Relaxed structures: BaAuZn2Si

In BaAuZn2Si, one Zn atom in 10 was replaced by Al, Cd or In. All runs used one cell of 25 atoms, in which the atoms and the lattice relaxed.

BaAuZn2Si (I4mm), relaxed in HSE06:
{"group": "I4mm", "cell": {"a": 4.431, "c": 11.076}, "sites": [["Au", "2a", 0, 0, 0.3835], ["Ba", "2a", 0, 0, 0.0004], ["Si", "2a", 0, 0, 0.6184], ["Zn", "4b", 0, 0.5, 0.2408]]}

Al substituting for Zn in BaAuZn2Si (I4mm), 1 in 10, relaxed in r2SCAN:
25
Lattice="-6.6175 -2.2085 -5.5155 -6.6175 -2.2085 5.5155 -2.2024 6.6153 -5.5155" pbc="T T T"
Ba -8.803 4.4 -10.986
Zn -8.838 2.168 -8.353
Zn -6.609 4.433 -8.363
Ba -11.029 2.182 -5.555
Ba -6.615 2.202 -5.559
Si -13.233 -0.006 -4.154
Si -8.803 0.012 -4.185
Si -4.379 0.005 -4.23
Si -4.427 4.392 -4.185
Zn -8.823 -2.21 -2.859
Zn -8.81 2.221 -2.858
Zn -4.42 2.184 -2.858
Zn -11.011 0.028 -2.838
Zn -6.574 0.02 -2.847
Zn -6.657 4.385 -2.847
Au -11.029 -2.222 -1.334
Au -6.617 -2.197 -1.334
Au -2.206 2.144 -1.321
Au -6.615 2.202 -1.294
Au -11.025 2.261 -1.321
Ba -8.819 0.014 -0.039
Ba -4.428 0.004 0.045
Si -6.65 -2.216 1.285
Al -8.823 -2.21 2.725
Zn -6.622 -0.029 2.668

Al substituting for Zn in BaAuZn2Si (I4mm), 1 in 10, relaxed in PBEsol:
25
Lattice="-6.5727 -2.1925 -5.4119 -6.5727 -2.1925 5.4119 -2.1884 6.5701 -5.4119" pbc="T T T"
Ba -8.744 4.372 -10.763
Zn -8.777 2.153 -8.199
Zn -6.558 4.401 -8.208
Ba -10.954 2.175 -5.435
Ba -6.571 2.188 -5.442
Si -4.358 0.006 -4.172
Si -13.144 -0.005 -4.1
Si -8.747 0.011 -4.127
Si -4.395 4.365 -4.127
Zn -8.763 -2.193 -2.806
Zn -10.938 0.03 -2.788
Zn -6.534 0.025 -2.795
Zn -8.749 2.204 -2.802
Zn -4.393 2.172 -2.802
Zn -6.608 4.351 -2.795
Au -10.959 -2.203 -1.309
Au -6.568 -2.184 -1.309
Au -2.194 2.139 -1.283
Au -10.948 2.237 -1.283
Au -6.571 2.188 -1.257
Ba -8.761 0.009 -0.023
Ba -4.398 0.004 0.061
Si -6.596 -2.2 1.24
Zn -6.585 -0.025 2.616
Al -8.763 -2.193 2.677

Al substituting for Zn in BaAuZn2Si (I4mm), 1 in 10, relaxed in HSE06:
25
Lattice="-6.6264 -2.2144 -5.5673 -6.6264 -2.2144 5.5673 -2.2063 6.6356 -5.5673" pbc="T T T"
Ba -8.819 4.416 -11.082
Zn -8.851 2.181 -8.44
Zn -6.63 4.44 -8.448
Ba -11.04 2.19 -5.58
Ba -6.625 2.21 -5.596
Si -8.817 0.011 -4.259
Si -4.376 0.006 -4.285
Si -4.433 4.409 -4.259
Si -13.251 -0.005 -4.226
Zn -8.835 -2.215 -2.893
Zn -11.025 0.024 -2.872
Zn -6.588 0.017 -2.879
Zn -8.816 2.218 -2.89
Zn -4.434 2.201 -2.89
Zn -6.662 4.403 -2.879
Au -11.04 -2.228 -1.313
Au -6.63 -2.202 -1.313
Au -2.208 2.143 -1.321
Au -6.625 2.21 -1.28
Au -11.041 2.276 -1.321
Ba -8.836 0.015 -0.012
Ba -4.431 0.004 0.052
Si -6.668 -2.222 1.282
Al -8.835 -2.215 2.74
Zn -6.62 -0.021 2.687

Cd substituting for Zn in BaAuZn2Si (I4mm), 1 in 10, relaxed in r2SCAN:
25
Lattice="-6.6733 -2.2191 -5.4991 -6.6733 -2.2191 5.4991 -2.2246 6.6577 -5.4991" pbc="T T T"
Zn -8.876 2.217 -8.349
Zn -6.66 4.425 -8.345
Au -8.883 4.438 -6.829
Ba -11.134 2.225 -5.542
Ba -6.673 2.219 -5.492
Ba -2.227 6.65 -5.495
Si -13.347 0 -4.187
Si -4.538 -0.004 -4.219
Si -8.809 4.443 -4.219
Si -8.918 0.009 -4.149
Si -4.428 4.429 -4.149
Zn -8.898 -2.219 -2.842
Zn -11.145 0.003 -2.85
Zn -6.693 -0.002 -2.847
Zn -8.904 2.227 -2.842
Zn -4.442 2.212 -2.842
Zn -6.654 4.441 -2.847
Au -11.137 -2.219 -1.33
Au -6.673 2.219 -1.32
Au -11.125 2.134 -1.235
Au -2.222 2.304 -1.235
Ba -8.886 -0.006 -0.043
Ba -4.447 0.008 0.005
Cd -8.898 -2.219 2.671
Zn -6.687 0.014 2.653

Cd substituting for Zn in BaAuZn2Si (I4mm), 1 in 10, relaxed in PBEsol:
25
Lattice="-6.6129 -2.2011 -5.4132 -6.6129 -2.2011 5.4132 -2.2048 6.6049 -5.4132" pbc="T T T"
Ba -8.823 4.398 -10.808
Zn -8.79 2.198 -8.22
Zn -6.594 4.39 -8.215
Au -8.8 4.402 -6.718
Ba -11.032 2.207 -5.452
Ba -6.613 2.202 -5.389
Si -4.494 -0.006 -4.173
Si -8.733 4.41 -4.173
Si -13.226 0.001 -4.147
Si -8.836 0.01 -4.094
Si -4.39 4.394 -4.094
Zn -8.817 -2.201 -2.795
Zn -11.049 0.005 -2.807
Zn -6.626 -0.001 -2.799
Zn -8.831 2.217 -2.794
Zn -4.396 2.187 -2.794
Zn -6.6 4.405 -2.799
Au -11.039 -2.199 -1.305
Au -6.613 2.202 -1.294
Au -11.026 2.119 -1.21
Au -2.2 2.285 -1.21
Ba -8.807 -0.004 -0.039
Ba -4.403 0.006 0.018
Cd -8.817 -2.201 2.624
Zn -6.632 0.015 2.611

Cd substituting for Zn in BaAuZn2Si (I4mm), 1 in 10, relaxed in HSE06:
25
Lattice="-6.6864 -2.2231 -5.5638 -6.6864 -2.2231 5.5638 -2.229 6.6699 -5.5638" pbc="T T T"
Ba -8.92 4.441 -11.105
Zn -8.895 2.22 -8.453
Zn -6.677 4.435 -8.454
Au -8.9 4.446 -6.882
Ba -11.155 2.227 -5.591
Ba -6.686 2.223 -5.54
Si -13.373 0 -4.261
Si -4.535 -0.003 -4.292
Si -8.838 4.45 -4.292
Si -8.933 0.008 -4.223
Si -4.44 4.439 -4.223
Zn -8.915 -2.223 -2.88
Zn -11.164 0.004 -2.889
Zn -6.699 -0.002 -2.887
Zn -8.918 2.232 -2.885
Zn -4.455 2.215 -2.885
Zn -6.674 4.449 -2.887
Au -11.16 -2.223 -1.318
Au -6.686 2.223 -1.307
Au -11.148 2.145 -1.233
Au -2.225 2.302 -1.233
Ba -8.904 -0.003 -0.027
Ba -4.453 0.006 0.022
Cd -8.915 -2.223 2.695
Zn -6.696 0.012 2.674

In substituting for Zn in BaAuZn2Si (I4mm), 1 in 10, relaxed in r2SCAN:
25
Lattice="-6.6537 -2.2229 -5.53 -6.6537 -2.2229 5.53 -2.2168 6.6656 -5.53" pbc="T T T"
Ba -8.871 4.431 -11.023
Zn -8.864 2.201 -8.387
Zn -6.66 4.424 -8.392
Ba -11.097 2.219 -5.577
Ba -6.653 2.221 -5.551
Si -4.493 0.001 -4.281
Si -8.813 4.441 -4.281
Si -13.307 -0.002 -4.207
Si -8.869 0.013 -4.181
Si -4.437 4.429 -4.181
Zn -8.871 -2.223 -2.858
Zn -11.095 0.019 -2.857
Zn -6.633 0.02 -2.856
Zn -8.84 2.218 -2.857
Zn -4.466 2.224 -2.857
Zn -6.673 4.422 -2.856
Au -11.101 -2.236 -1.353
Au -6.642 -2.21 -1.353
Au -11.09 2.149 -1.251
Au -6.653 2.221 -1.305
Au -2.216 2.293 -1.251
Ba -8.863 0 -0.047
Ba -4.435 0.011 0.037
In -8.871 -2.223 2.745
Zn -6.646 0.018 2.668

In substituting for Zn in BaAuZn2Si (I4mm), 1 in 10, relaxed in PBEsol:
25
Lattice="-6.6054 -2.2065 -5.4282 -6.6054 -2.2065 5.4282 -2.2021 6.6203 -5.4282" pbc="T T T"
Ba -8.809 4.404 -10.803
Zn -8.797 2.19 -8.237
Zn -6.602 4.396 -8.239
Ba -11.016 2.208 -5.464
Ba -6.606 2.207 -5.428
Si -4.469 0 -4.221
Si -8.742 4.414 -4.221
Si -13.211 0.001 -4.15
Si -8.807 0.014 -4.117
Si -4.404 4.4 -4.117
Zn -8.807 -2.206 -2.808
Zn -11.02 0.018 -2.808
Zn -6.588 0.022 -2.802
Zn -8.785 2.21 -2.802
Zn -4.426 2.204 -2.802
Zn -6.623 4.392 -2.802
Au -11.023 -2.217 -1.327
Au -6.591 -2.196 -1.327
Au -6.606 2.207 -1.274
Au -11.009 2.134 -1.224
Au -2.202 2.28 -1.224
Ba -8.8 -0.001 -0.036
Ba -4.402 0.01 0.054
Zn -6.61 0.018 2.618
In -8.807 -2.206 2.687

In substituting for Zn in BaAuZn2Si (I4mm), 1 in 10, relaxed in HSE06:
25
Lattice="-6.6645 -2.2264 -5.5893 -6.6645 -2.2264 5.5893 -2.2215 6.6791 -5.5893" pbc="T T T"
Ba -8.889 4.442 -11.132
Zn -8.883 2.209 -8.482
Zn -6.686 4.437 -8.491
Ba -11.114 2.221 -5.614
Ba -6.665 2.226 -5.596
Si -13.329 0 -4.276
Si -8.88 0.009 -4.257
Si -4.484 0.006 -4.347
Si -8.845 4.446 -4.347
Si -4.449 4.443 -4.257
Zn -8.886 -2.226 -2.895
Zn -11.111 0.017 -2.893
Zn -6.639 0.017 -2.89
Zn -8.849 2.218 -2.895
Zn -4.48 2.234 -2.895
Zn -6.69 4.436 -2.89
Au -11.115 -2.241 -1.336
Au -6.657 -2.212 -1.336
Au -11.112 2.167 -1.255
Au -6.665 2.226 -1.291
Au -2.217 2.286 -1.255
Ba -8.88 0.006 -0.025
Ba -4.44 0.011 0.047
Zn -6.644 0.015 2.687
In -8.886 -2.226 2.764
